Computed properties of La5Y3O8H8 (P-4m2)

La5Y3O8H8 was built from LaOH (P4/nmm) by replacing 37.5% of the La by Y in an ordered pattern.

Quantum ESPRESSO relaxed the cell in PBE, with GBRV 1.5 ultrasoft PBE pseudopotentials, cutoffs of 40 Ry for the orbitals and 320 Ry for the density, and Gaussian smearing of 0.02 eV. That geometry also served for the hybrid PBE0@PBE (GPAW). A copy was also relaxed with the machine-learned potential MACE-MPA-0.

Computing times, on virtual CPUs of a shared server
Method | k-points | One run
PBE (Quantum ESPRESSO) | 4×3×3 | 4.7 min on 4 CPUs
r2SCAN+rVV10 (VASP) | 4×3×3 | not given
PBE0@PBE (GPAW) | 2×2×2 | not given
MACE-MPA-0 | n/a | under 1 s on 1 CPU
One run is the wall time to compute the 24-atom cell from scratch, at fixed geometry with those k-points, plus any analysis of its bands, orbitals and charges, which differs between methods.

The crystal is tetragonal (P-4m2). Its primitive cell in POSCAR format:
La5Y3O8H8
1.0
0 0 5.5821
7.8915 0 0
0 7.8915 0
H O La Y
8 8 5 3
Direct
0.7627 0.5 0.7763
0.7627 0.5 0.2237
0.7648 0.725 0
0.7648 0.275 0
0.2373 0.7763 0.5
0.2352 0 0.725
0.2352 0 0.275
0.2373 0.2237 0.5
0.7614 0.2691 0.5
0.7464 0 0.2464
0.7464 0 0.7536
0.7614 0.7309 0.5
0.2536 0.2464 0
0.2536 0.7536 0
0.2386 0.5 0.2691
0.2386 0.5 0.7309
0.5 0.2533 0.7467
0.5 0.2533 0.2533
0.5 0.7467 0.7467
0.5 0.7467 0.2533
0 0 0
0.0556 0.5 0
0.9444 0 0.5
0 0.5 0.5

At 0 K, MACE-MPA-0 finds no imaginary vibration in a supercell of 48 atoms. Its PBE energy of mixing from LaOH and YOH in the P4/nmm structure is +18 meV/atom.

Property | Method and value
Band gap (eV) | PBE gives 2.60, PBE0@PBE gives 4.27
Formation energy (eV/atom) | PBE gives −2.223, MACE-MPA-0 gives −2.353
Volume per atom (Å³) | PBE gives 14.48, MACE-MPA-0 gives 14.40
Bulk modulus (GPa) | MACE-MPA-0 gives 105

In PBE the gap is indirect.